Crystal record: LiMg2AlSe4 (I-4)

This crystal was derived from LiHg2AlSe4 (I-4) by replacing Hg by Mg.

r2SCAN: meta-GGA DFT (our DFT code), gave the structure
HSE06: hybrid DFT (our DFT code), at the r2SCAN geometry
PBEsol: plane-wave DFT (our DFT code), relaxed for itself
PET-MAD-S 1.6: machine-learned potential, relaxed for itself

Computing times, on virtual CPUs of a shared AMD EPYC server
Method | k-points | One run
r2SCAN (our DFT code) | 6×6×6 | 65 s on 1 CPU
PBEsol (our DFT code) | 6×6×6 | 52 s on 1 CPU
DD-RSH-CAM (VASP) | 3×3×3 | not given
HSE06 (our DFT code) | 3×3×3 | 75 s on 1 CPU
PET-MAD-S 1.6 | n/a | under 1 s on 1 CPU
One run is the wall time to compute the 8-atom cell from scratch, at fixed geometry with those k-points, plus any analysis of its bands, orbitals and charges, which differs between methods. One run of DD-RSH-CAM (VASP) leaves out the run for its permittivity. Semilocal runs correct the energies, forces and stresses of HSE06 (our DFT code) for a coarse k-mesh, and a single run's time leaves them out.

The HSE06 k-mesh is coarse, which can put its gap about 0.05 eV off.

The crystal is tetragonal (I-4). Its primitive cell in POSCAR format:
LiMg2AlSe4
1.0
2.4456 -6.7088 0
7.1406 0.0268 0
-4.7931 3.341 4.1052
Li Al Se Mg
1 1 4 2
Direct
0 0 0
0.75 0.25 0.5
0.6379 0.1325 0.028
0.8675 0.8954 0.5054
0.1046 0.61 0.972
0.39 0.3621 0.4946
0.5 0.5 0
0.25 0.75 0.5

Li has 4 Se at 2.53 Å; Mg has 4 Se at 2.57 to 2.59 Å; Al has 4 Se at 2.40 Å.

Property | r2SCAN | HSE06 | PBEsol | PET-MAD-S 1.6
Band gap (eV) | 3.33 | 3.66 | 2.58 | n/a
Formation energy (eV/atom) | −1.359 | n/a | −1.129 | −1.362
Volume per atom (Å³) | 24.62 | n/a | 24.39 | 24.63
Mean static permittivity | 6.8 | n/a | 7.4 | n/a
Bulk modulus (GPa) | n/a | n/a | 44 | 44
Harmonic-mean electron mass (m_e) | 0.230 | 0.220 | 0.203 | n/a
Long-wavelength refractive index | 2.10 | n/a | 2.22 | n/a
Shear modulus (GPa) | n/a | n/a | 16 | 19
Debye temperature from elasticity (K) | n/a | n/a | 252 | 276
Highest TO phonon at Γ (cm⁻¹) | 383 | n/a | 380 | 383

In r2SCAN the gap is direct; the valence edge is mainly Se p.

At 0 K, r2SCAN finds no imaginary vibration at the zone centre.